Relaxed structures: Ba2PbGeF12

A uniaxial stress strained Ba2PbGeF12 along [010]. Positive strain is tensile. Indices refer to the conventional cell of the ordered crystal (C2/m). On the hexagonal axes of the simpler crystal in which Ge and Pb aren't told apart, [010] is of the type <11-20>. The atoms and the rest of the lattice relaxed, so that the only stress is the imposed one.

Ba2PbGeF12 (C2/m), -1.5% uniaxial strain along [010], relaxed in PBEsol (VASP):
{"group": "C2/m", "cell": {"a": 6.539, "b": 7.349, "c": 10.052, "beta": 102.3}, "sites": [["Ba", "4i", 0.0044, 0.5, 0.7623], ["F", "4i", 0.199, 0.5, 0.532], ["F", "4i", 0.2373, 0.5, 0.0352], ["F", "8j", 0.0912, 0.171, 0.1289], ["F", "8j", 0.1208, 0.1857, 0.6546], ["Ge", "2a", 0, 0, 0], ["Pb", "2c", 0, 0, 0.5]]}

Ba2PbGeF12 (C2/m), -3% uniaxial strain along [010], relaxed in PBEsol (VASP):
{"group": "C2/m", "cell": {"a": 6.569, "b": 7.237, "c": 10.164, "beta": 102.84}, "sites": [["Ba", "4i", 0.0028, 0.5, 0.7631], ["F", "4i", 0.1988, 0.5, 0.5272], ["F", "4i", 0.2384, 0.5, 0.0333], ["F", "8j", 0.0909, 0.1731, 0.1285], ["F", "8j", 0.1185, 0.1873, 0.6551], ["Ge", "2a", 0, 0, 0], ["Pb", "2c", 0, 0, 0.5]]}

Ba2PbGeF12 (C2/m), -4.5% uniaxial strain along [010], relaxed in PBEsol (VASP):
{"group": "C2/m", "cell": {"a": 6.614, "b": 7.125, "c": 10.341, "beta": 103.9}, "sites": [["Ba", "4i", 0.0015, 0.5, 0.2353], ["F", "4i", 0.1973, 0.5, 0.5178], ["F", "4i", 0.2407, 0.5, 0.0313], ["F", "8j", 0.0923, 0.1752, 0.1275], ["F", "8j", 0.1139, 0.1896, 0.6556], ["Ge", "2a", 0, 0, 0], ["Pb", "2c", 0, 0, 0.5]]}

Ba2PbGeF12 (C2/m), -4.5% uniaxial strain along [010], other dimensions held, relaxed in PBEsol (VASP):
{"group": "C2/m", "cell": {"a": 6.523, "b": 7.125, "c": 9.969, "beta": 102.04}, "sites": [["Ba", "4i", 0.004, 0.5, 0.7629], ["F", "4i", 0.1978, 0.5, 0.5304], ["F", "4i", 0.2377, 0.5, 0.036], ["F", "8j", 0.0916, 0.1747, 0.1298], ["F", "8j", 0.1219, 0.1876, 0.6566], ["Ge", "2a", 0, 0, 0], ["Pb", "2c", 0, 0, 0.5]]}
